Relaxed structures: LuH2O2Cl

The amount of N in LuH2O2Cl was varied, by putting it in place of one O atom (site 2 of 2) in cells of 48 and 24 atoms. In each cell the atoms and the lattice relaxed.

N substituting for O (site 2 of 2) in LuH2O2Cl (Pnma), 6.25% N, spin-polarized, relaxed in HSE06:
48
Lattice="0 7.0437 0 -0.0366 3.5219 -6.2335 -12.9308 0 -0.0752" pbc="T T T"
H -1.986 4.402 -5.981
H -1.99 7.924 -5.991
Cl -3.784 6.164 -5.503
Cl -3.784 9.684 -5.503
O -7.053 6.132 -5.401
O -7.053 9.716 -5.401
H -7.943 6.113 -5.029
H -7.943 9.735 -5.029
Lu -12.317 4.402 -4.792
Lu -12.325 7.924 -4.791
Lu -5.75 4.402 -4.672
Lu -5.816 7.924 -4.68
H -1.543 2.646 -4.305
H -1.543 6.158 -4.305
Cl -10.343 2.615 -3.967
O -0.641 2.645 -3.963
Cl -10.343 6.189 -3.967
O -0.641 6.16 -3.963
H -8.562 4.402 -3.462
H -8.389 7.924 -3.373
O -5.432 2.65 -3.136
O -5.432 6.155 -3.136
O -7.461 7.924 -3.111
N -7.646 4.402 -3.015
H -4.51 2.637 -2.851
H -4.51 6.168 -2.851
O -12.386 4.402 -2.427
Cl -2.719 4.402 -2.401
O -12.395 7.924 -2.423
Cl -2.718 7.924 -2.396
H -11.483 4.402 -2.091
H -11.487 7.924 -2.098
Lu -7.087 2.622 -1.554
Lu -0.691 2.642 -1.595
Lu -7.087 6.183 -1.554
Lu -0.691 6.163 -1.595
H -4.905 0.88 -1.157
H -4.952 4.402 -1.138
Cl -9.126 0.88 -0.761
O -5.802 0.88 -0.802
Cl -9.081 4.402 -0.838
O -5.852 4.402 -0.79
H -11.009 2.622 -0.403
H -11.009 6.183 -0.403
O -11.932 2.642 -0.124
O -11.932 6.163 -0.124
O -1.031 0.88 -0.042
O -1.033 4.402 -0.047

N substituting for O (site 2 of 2) in LuH2O2Cl (Pnma), 6.25% N, spin-polarized, relaxed in PBEsol:
48
Lattice="0 6.9626 0 -0.0495 3.4813 -6.1423 -12.5878 0 -0.1028" pbc="T T T"
H -2.002 4.352 -5.882
H -2.007 7.833 -5.892
Cl -3.636 6.091 -5.436
Cl -3.636 9.575 -5.436
O -6.927 6.072 -5.336
O -6.927 9.594 -5.336
H -7.826 6.063 -4.935
H -7.826 9.602 -4.935
Lu -11.978 4.352 -4.756
Lu -11.989 7.833 -4.753
Lu -5.633 4.352 -4.591
Lu -5.659 7.833 -4.626
H -1.566 2.618 -4.278
H -1.566 6.085 -4.278
Cl -10.001 2.573 -3.945
O -0.656 2.617 -3.904
Cl -10.001 6.13 -3.945
O -0.656 6.086 -3.904
H -8.381 4.352 -3.43
H -8.24 7.833 -3.333
O -5.275 2.608 -3.1
O -5.275 6.096 -3.1
O -7.293 7.833 -3.072
N -7.452 4.352 -2.976
H -4.333 2.596 -2.819
H -4.333 6.107 -2.819
O -12.028 4.352 -2.428
Cl -2.716 4.352 -2.367
O -12.038 7.833 -2.419
Cl -2.707 7.833 -2.368
H -11.121 4.352 -2.055
H -11.122 7.833 -2.066
Lu -0.691 2.612 -1.572
Lu -0.691 6.092 -1.572
Lu -6.911 2.592 -1.543
Lu -6.911 6.111 -1.543
H -4.717 0.87 -1.162
H -4.754 4.352 -1.168
Cl -8.911 4.352 -0.883
Cl -8.976 0.87 -0.779
O -5.628 0.87 -0.787
O -5.664 4.352 -0.792
H -10.655 2.571 -0.438
H -10.655 6.132 -0.438
O -11.594 2.617 -0.156
O -11.594 6.086 -0.156
O -1.018 0.87 -0.041
O -1.021 4.352 -0.046

N substituting for O (site 2 of 2) in LuH2O2Cl (Pnma), 6.25% N, spin-polarized, relaxed in r2SCAN:
48
Lattice="0 7.0114 0 -0.037 3.5057 -6.1822 -12.8127 0 -0.0761" pbc="T T T"
H -1.98 4.382 -5.912
H -1.985 7.888 -5.918
Cl -3.729 6.136 -5.478
Cl -3.729 9.64 -5.478
O -7.001 6.108 -5.356
O -7.001 9.667 -5.356
H -7.89 6.096 -4.971
H -7.89 9.68 -4.971
Lu -12.182 4.382 -4.754
Lu -12.195 7.888 -4.751
Lu -5.696 4.382 -4.627
Lu -5.751 7.888 -4.644
H -1.533 2.637 -4.291
H -1.533 6.128 -4.291
Cl -10.218 2.6 -3.921
O -0.635 2.634 -3.931
O -0.635 6.13 -3.931
Cl -10.218 6.165 -3.921
H -8.491 4.382 -3.455
H -8.336 7.888 -3.363
O -5.376 2.632 -3.104
O -5.376 6.132 -3.104
O -7.406 7.888 -3.092
N -7.575 4.382 -3.007
H -4.453 2.62 -2.811
H -4.453 6.144 -2.811
O -12.264 4.382 -2.404
Cl -2.717 4.382 -2.396
O -12.274 7.888 -2.398
Cl -2.711 7.888 -2.395
H -11.37 7.888 -2.054
H -11.366 4.382 -2.048
Lu -0.698 2.63 -1.58
Lu -0.698 6.134 -1.58
Lu -7.04 2.61 -1.544
Lu -7.04 6.154 -1.544
H -4.858 0.876 -1.167
H -4.899 4.382 -1.155
O -5.753 0.876 -0.798
Cl -9.034 4.382 -0.823
O -5.796 4.382 -0.791
Cl -9.073 0.876 -0.74
H -10.89 2.614 -0.419
H -10.89 6.15 -0.419
O -11.813 2.633 -0.13
O -11.813 6.132 -0.13
O -1.024 0.876 -0.033
O -1.029 4.382 -0.037

N substituting for O (site 2 of 2) in LuH2O2Cl (Pnma), 12.5% N, spin-polarized, relaxed in HSE06:
24
Lattice="0 3.5284 0 0.0703 0 6.2134 13.0816 0 0.1415" pbc="T T T"
H 11.109 0.882 0.374
Cl 9.313 2.646 0.853
O 6.035 2.646 0.989
H 5.159 2.646 1.392
Lu 0.631 0.882 1.481
Lu 7.319 0.882 1.689
H 11.558 2.646 2.036
Cl 2.593 2.646 2.298
O 12.461 2.646 2.375
H 4.516 0.882 2.912
O 7.672 2.646 3.216
N 5.442 0.882 3.338
H 8.593 2.646 3.506
O 0.562 0.882 3.838
Cl 10.388 0.882 3.945
H 1.47 0.882 4.156
Lu 12.422 2.646 4.736
Lu 6.023 2.646 4.799
H 8.193 0.882 5.207
Cl 4.017 0.882 5.518
O 7.297 0.882 5.566
H 1.975 2.646 5.844
O 1.051 2.646 6.118
O 12.096 0.882 6.286

N substituting for O (site 2 of 2) in LuH2O2Cl (Pnma), 12.5% N, spin-polarized, relaxed in PBEsol:
24
Lattice="0 3.4893 0 0.1009 0 6.1199 12.6993 0 0.2082" pbc="T T T"
H 10.731 0.872 0.443
Cl 9.101 2.617 0.888
O 5.793 2.617 1.022
Lu 0.65 0.872 1.44
H 4.911 2.617 1.457
Lu 7.085 0.872 1.735
H 11.179 2.617 2.029
Cl 2.618 2.617 2.242
O 12.092 2.617 2.397
H 4.355 0.872 2.905
O 7.485 2.617 3.222
N 5.289 0.872 3.346
H 8.429 2.617 3.499
O 0.606 0.872 3.762
Cl 10.048 0.872 3.943
H 1.52 0.872 4.11
Lu 12.07 2.617 4.724
Lu 5.862 2.617 4.776
H 8.044 0.872 5.168
Cl 3.829 0.872 5.429
O 7.134 0.872 5.543
H 2.024 2.617 5.721
O 1.086 2.617 6.005
O 11.764 0.872 6.252

N substituting for O (site 2 of 2) in LuH2O2Cl (Pnma), 12.5% N, spin-polarized, relaxed in r2SCAN:
24
Lattice="0 3.5138 0 0.075 0 6.1584 12.9319 0 0.1519" pbc="T T T"
H 10.971 0.878 0.404
Cl 9.221 2.635 0.832
O 5.944 2.635 0.992
H 5.07 2.635 1.41
Lu 0.654 0.878 1.464
Lu 7.237 0.878 1.692
H 11.427 2.635 2.003
Cl 2.607 2.635 2.292
O 12.327 2.635 2.36
H 4.453 0.878 2.869
O 7.594 2.635 3.208
N 5.377 0.878 3.304
H 8.515 2.635 3.507
O 0.573 0.878 3.806
Cl 10.253 0.878 3.9
H 1.478 0.878 4.145
Lu 12.274 2.635 4.705
Lu 5.936 2.635 4.765
H 8.105 0.878 5.153
Cl 3.923 0.878 5.484
O 7.21 0.878 5.523
H 1.986 2.635 5.762
O 1.064 2.635 6.054
O 11.961 0.878 6.248
